Orthorhombic W5Cu from first principles

This crystal was derived from W5Ag (Cmmm; itself made from W by substitution) by replacing Ag by Cu.

Our DFT code relaxed the cell in r2SCAN, with our DFT code's soft PAW datasets, plane waves to 500 eV, Gaussian smearing of 0.1 eV. A copy was also relaxed with PBEsol (our DFT code).

Computing times, on virtual CPUs of a shared AMD EPYC server
Method | k-points | One run
r2SCAN (our DFT code) | 10×10×9 | 68 s on 1 CPU
PBEsol (our DFT code) | 10×10×9 | 45 s on 1 CPU
TPSS (VASP) | 10×10×9 | not given
HSE06 (our DFT code) | 8×8×7 | 86 s on 6 CPUs
One run is the wall time to compute the 6-atom cell from scratch, at fixed geometry with those k-points, plus any analysis of its bands, orbitals and charges, which differs between methods.

The plasma energy is the unscreened one, from the bands' slopes on the Fermi surface, which was sampled on a fine grid of its own, and not on the k-mesh. It is not the plasmon's energy, which is shifted by transitions between bands. Among metals that have been measured, Drude fits to optical data mostly come within 10% of such values for simple and noble metals. They are up to about 40% lower for transition metals and their compounds, and lower still for strongly correlated ones. The mean over directions is a root mean square. Spin-orbit coupling can matter with W: in tests on metals with 5d elements, it lowered the plasma energy by 5% typically and 17% at most. The product ρλ of resistivity and mean free path follows from the Fermi surface alone, which was sampled on a fine grid of its own, and not on the k-mesh. It assumes one mean free path λ for all electrons, and gives neither ρ nor λ by itself. The smaller it is, the less resistivity a thin film's or wire's surfaces add. As a guide to real films it is rough: among metals that have been measured, fits to resistivity against thickness match it for some, and are larger for most, at times tenfold. The mean over directions is a harmonic one. Spin-orbit coupling can matter with W: in tests on W and Pt, it raised ρλ by 10 to 25%.

Orthorhombic, Cmmm (No. 65), with a = 4.502 Å, b = 9.147 Å, c = 4.501 Å
Cu 2a (0, 0, 0)
W 4i (0, 0.329, 0), 2c (0, 1/2, 1/2), 4j (0, 0.166, 1/2)

Formation energy (eV/atom): r2SCAN gives 0.316, PBEsol gives 0.300
Volume per atom (Å³): r2SCAN gives 15.45, PBEsol gives 15.23
Drude plasma energy (mean over directions), in eV: r2SCAN gives 4.31, PBEsol gives 4.42
Resistivity times mean free path, ρλ (mean over directions), in 10⁻¹⁶ Ω m²: r2SCAN gives 12.7, PBEsol gives 11.7

It has no band gap in r2SCAN, and the states at the Fermi level are mainly W d. It has none in HSE06 either.

At 0 K, the machine-learned potential PET-OMat-S finds no imaginary vibration in a supercell of 48 atoms. In r2SCAN it is unstable against its elements.